Relaxed structures: MgCd2HgS4

In MgCd2HgS4, every S atom was replaced by Se or Te. Each began in the structure of MgCd2HgS4, and the atoms and the lattice relaxed within its symmetry.

MgCd2HgS4 (P3m1), relaxed in r2SCAN (our DFT code):
{"group": "P3m1", "cell": {"a": 4.138, "c": 13.427}, "sites": [["Cd", "1c", "2/3", "1/3", 0.0059], ["Cd", "1c", "2/3", "1/3", 0.4945], ["Hg", "1a", 0, 0, 0.7514], ["Mg", "1a", 0, 0, 0.2481], ["S", "1a", 0, 0, 0.4309], ["S", "1a", 0, 0, 0.9425], ["S", "1c", "2/3", "1/3", 0.1961], ["S", "1c", "2/3", "1/3", 0.6846]]}

MgCd2HgS4 (P3m1), relaxed in PBEsol (our DFT code):
{"group": "P3m1", "cell": {"a": 4.11, "c": 13.306}, "sites": [["Cd", "1c", "2/3", "1/3", 0.0053], ["Cd", "1c", "2/3", "1/3", 0.495], ["Hg", "1a", 0, 0, 0.751], ["Mg", "1a", 0, 0, 0.2478], ["S", "1a", 0, 0, 0.4322], ["S", "1a", 0, 0, 0.9422], ["S", "1c", "2/3", "1/3", 0.1953], ["S", "1c", "2/3", "1/3", 0.6851]]}

MgCd2HgS4 (P3m1), relaxed in LDA (GPAW):
{"group": "P3m1", "cell": {"a": 4.062, "c": 13.168}, "sites": [["Cd", "1c", "2/3", "1/3", 0.0057], ["Cd", "1c", "2/3", "1/3", 0.4948], ["Hg", "1a", 0, 0, 0.7514], ["Mg", "1a", 0, 0, 0.2479], ["S", "1a", 0, 0, 0.4322], ["S", "1a", 0, 0, 0.9427], ["S", "1c", "2/3", "1/3", 0.1952], ["S", "1c", "2/3", "1/3", 0.6842]]}

MgCd2HgS4 (P3m1), relaxed in r2SCAN+D3(BJ) (our DFT code):
{"group": "P3m1", "cell": {"a": 4.115, "c": 13.363}, "sites": [["Cd", "1c", "2/3", "1/3", 0.0061], ["Cd", "1c", "2/3", "1/3", 0.4945], ["Hg", "1a", 0, 0, 0.7516], ["Mg", "1a", 0, 0, 0.248], ["S", "1a", 0, 0, 0.4306], ["S", "1a", 0, 0, 0.9425], ["S", "1c", "2/3", "1/3", 0.1963], ["S", "1c", "2/3", "1/3", 0.6844]]}

MgCd2HgS4 (P3m1), relaxed in r2SCAN-L (VASP):
{"group": "P3m1", "cell": {"a": 4.141, "c": 13.477}, "sites": [["Cd", "1c", "2/3", "1/3", 0.008], ["Cd", "1c", "2/3", "1/3", 0.4931], ["Hg", "1a", 0, 0, 0.7523], ["Mg", "1a", 0, 0, 0.2474], ["S", "1a", 0, 0, 0.4284], ["S", "1a", 0, 0, 0.944], ["S", "1c", "2/3", "1/3", 0.1979], ["S", "1c", "2/3", "1/3", 0.6829]]}

MgCd2HgS4 (P3m1), relaxed in HISS+SOC (our DFT code):
{"group": "P3m1", "cell": {"a": 4.115, "c": 13.339}, "sites": [["Cd", "1c", "2/3", "1/3", 0.0048], ["Cd", "1c", "2/3", "1/3", 0.4956], ["Hg", "1a", 0, 0, 0.7509], ["Mg", "1a", 0, 0, 0.2484], ["S", "1a", 0, 0, 0.4319], ["S", "1a", 0, 0, 0.9412], ["S", "1c", "2/3", "1/3", 0.1951], ["S", "1c", "2/3", "1/3", 0.6862]]}

MgCd2HgSe4 (P3m1), relaxed in PBEsol (our DFT code):
{"group": "P3m1", "cell": {"a": 4.294, "c": 13.942}, "sites": [["Cd", "1c", "2/3", "1/3", 0.0047], ["Cd", "1c", "2/3", "1/3", 0.4961], ["Hg", "1a", 0, 0, 0.751], ["Mg", "1a", 0, 0, 0.2479], ["Se", "1a", 0, 0, 0.4331], ["Se", "1a", 0, 0, 0.9416], ["Se", "1c", "2/3", "1/3", 0.1941], ["Se", "1c", "2/3", "1/3", 0.6856]]}

MgCd2HgSe4 (P3m1), relaxed in r2SCAN+D3(BJ) (our DFT code):
{"group": "P3m1", "cell": {"a": 4.296, "c": 13.985}, "sites": [["Cd", "1c", "2/3", "1/3", 0.0056], ["Cd", "1c", "2/3", "1/3", 0.4956], ["Hg", "1a", 0, 0, 0.7515], ["Mg", "1a", 0, 0, 0.2479], ["Se", "1a", 0, 0, 0.4316], ["Se", "1a", 0, 0, 0.9419], ["Se", "1c", "2/3", "1/3", 0.1951], ["Se", "1c", "2/3", "1/3", 0.6849]]}

MgCd2HgSe4 (P3m1), relaxed in r2SCAN-L (VASP):
{"group": "P3m1", "cell": {"a": 4.335, "c": 14.121}, "sites": [["Cd", "1c", "2/3", "1/3", 0.0071], ["Cd", "1c", "2/3", "1/3", 0.4941], ["Hg", "1a", 0, 0, 0.7521], ["Mg", "1a", 0, 0, 0.2476], ["Se", "1a", 0, 0, 0.4297], ["Se", "1a", 0, 0, 0.9433], ["Se", "1c", "2/3", "1/3", 0.1967], ["Se", "1c", "2/3", "1/3", 0.6835]]}

MgCd2HgSe4 (P3m1), relaxed in HISS+SOC (our DFT code):
{"group": "P3m1", "cell": {"a": 4.297, "c": 13.975}, "sites": [["Cd", "1c", "2/3", "1/3", 0.0041], ["Cd", "1c", "2/3", "1/3", 0.4968], ["Hg", "1a", 0, 0, 0.7509], ["Mg", "1a", 0, 0, 0.2483], ["Se", "1a", 0, 0, 0.4329], ["Se", "1a", 0, 0, 0.9404], ["Se", "1c", "2/3", "1/3", 0.1937], ["Se", "1c", "2/3", "1/3", 0.6867]]}

MgCd2HgTe4 (P3m1), relaxed in PBEsol (our DFT code):
{"group": "P3m1", "cell": {"a": 4.584, "c": 14.977}, "sites": [["Cd", "1c", "2/3", "1/3", 0.0022], ["Cd", "1c", "2/3", "1/3", 0.4992], ["Hg", "1a", 0, 0, 0.7509], ["Mg", "1a", 0, 0, 0.2491], ["Te", "1a", 0, 0, 0.4359], ["Te", "1a", 0, 0, 0.9393], ["Te", "1c", "2/3", "1/3", 0.1902], ["Te", "1c", "2/3", "1/3", 0.6872]]}

MgCd2HgTe4 (P3m1), relaxed in LDA (GPAW):
{"group": "P3m1", "cell": {"a": 4.519, "c": 14.781}, "sites": [["Cd", "1c", "2/3", "1/3", 0.002], ["Cd", "1c", "2/3", "1/3", 0.4993], ["Hg", "1a", 0, 0, 0.7511], ["Mg", "1a", 0, 0, 0.2494], ["Te", "1a", 0, 0, 0.4364], ["Te", "1a", 0, 0, 0.9394], ["Te", "1c", "2/3", "1/3", 0.1896], ["Te", "1c", "2/3", "1/3", 0.6867]]}

MgCd2HgTe4 (P3m1), relaxed in r2SCAN+D3(BJ) (our DFT code):
{"group": "P3m1", "cell": {"a": 4.594, "c": 15.034}, "sites": [["Cd", "1c", "2/3", "1/3", 0.003], ["Cd", "1c", "2/3", "1/3", 0.4988], ["Hg", "1a", 0, 0, 0.7511], ["Mg", "1a", 0, 0, 0.249], ["Te", "1a", 0, 0, 0.4346], ["Te", "1a", 0, 0, 0.9395], ["Te", "1c", "2/3", "1/3", 0.1913], ["Te", "1c", "2/3", "1/3", 0.6867]]}

MgCd2HgTe4 (P3m1), relaxed in r2SCAN-L (VASP):
{"group": "P3m1", "cell": {"a": 4.631, "c": 15.156}, "sites": [["Cd", "1c", "2/3", "1/3", 0.0047], ["Cd", "1c", "2/3", "1/3", 0.4972], ["Hg", "1a", 0, 0, 0.7513], ["Mg", "1a", 0, 0, 0.249], ["Te", "1a", 0, 0, 0.4329], ["Te", "1a", 0, 0, 0.9406], ["Te", "1c", "2/3", "1/3", 0.1931], ["Te", "1c", "2/3", "1/3", 0.6852]]}

MgCd2HgTe4 (P3m1), relaxed in HISS+SOC (our DFT code):
{"group": "P3m1", "cell": {"a": 4.595, "c": 15.036}, "sites": [["Cd", "1c", "2/3", "1/3", 0.0018], ["Cd", "1c", "2/3", "1/3", 0.4998], ["Hg", "1a", 0, 0, 0.7507], ["Mg", "1a", 0, 0, 0.2493], ["Te", "1a", 0, 0, 0.4358], ["Te", "1a", 0, 0, 0.9381], ["Te", "1c", "2/3", "1/3", 0.1902], ["Te", "1c", "2/3", "1/3", 0.6884]]}

MgCd2HgSe4 (P3m1), held on the lattice of MgCd2HgS4, relaxed in r2SCAN (our DFT code):
{"group": "P3m1", "cell": {"a": 4.138, "c": 13.428}, "sites": [["Cd", "1c", "2/3", "1/3", 0.0074], ["Cd", "1c", "2/3", "1/3", 0.4944], ["Hg", "1a", 0, 0, 0.7522], ["Mg", "1a", 0, 0, 0.246], ["Se", "1a", 0, 0, 0.4296], ["Se", "1a", 0, 0, 0.9429], ["Se", "1c", "2/3", "1/3", 0.1975], ["Se", "1c", "2/3", "1/3", 0.684]]}

MgCd2HgSe4 (P3m1), held on the lattice of MgCd2HgS4, relaxed in PBEsol (our DFT code):
{"group": "P3m1", "cell": {"a": 4.11, "c": 13.306}, "sites": [["Cd", "1c", "2/3", "1/3", 0.0072], ["Cd", "1c", "2/3", "1/3", 0.4944], ["Hg", "1a", 0, 0, 0.7519], ["Mg", "1a", 0, 0, 0.2456], ["Se", "1a", 0, 0, 0.4304], ["Se", "1a", 0, 0, 0.943], ["Se", "1c", "2/3", "1/3", 0.1973], ["Se", "1c", "2/3", "1/3", 0.6842]]}

MgCd2HgSe4 (P3m1), held on the lattice of MgCd2HgS4, relaxed in r2SCAN+D3(BJ) (our DFT code):
{"group": "P3m1", "cell": {"a": 4.115, "c": 13.363}, "sites": [["Cd", "1c", "2/3", "1/3", 0.0078], ["Cd", "1c", "2/3", "1/3", 0.4942], ["Hg", "1a", 0, 0, 0.7524], ["Mg", "1a", 0, 0, 0.2457], ["Se", "1a", 0, 0, 0.4292], ["Se", "1a", 0, 0, 0.943], ["Se", "1c", "2/3", "1/3", 0.1979], ["Se", "1c", "2/3", "1/3", 0.6837]]}

MgCd2HgSe4 (P3m1), held on the lattice of MgCd2HgS4, relaxed in r2SCAN-L (VASP):
{"group": "P3m1", "cell": {"a": 4.141, "c": 13.477}, "sites": [["Cd", "1c", "2/3", "1/3", 0.0094], ["Cd", "1c", "2/3", "1/3", 0.493], ["Hg", "1a", 0, 0, 0.753], ["Mg", "1a", 0, 0, 0.2456], ["Se", "1a", 0, 0, 0.4275], ["Se", "1a", 0, 0, 0.9439], ["Se", "1c", "2/3", "1/3", 0.1993], ["Se", "1c", "2/3", "1/3", 0.6823]]}

MgCd2HgSe4 (P3m1), held on the lattice of MgCd2HgS4, relaxed in HISS+SOC (our DFT code):
{"group": "P3m1", "cell": {"a": 4.115, "c": 13.338}, "sites": [["Cd", "1c", "2/3", "1/3", 0.0064], ["Cd", "1c", "2/3", "1/3", 0.4953], ["Hg", "1a", 0, 0, 0.7515], ["Mg", "1a", 0, 0, 0.2464], ["Se", "1a", 0, 0, 0.4306], ["Se", "1a", 0, 0, 0.9418], ["Se", "1c", "2/3", "1/3", 0.1967], ["Se", "1c", "2/3", "1/3", 0.6854]]}
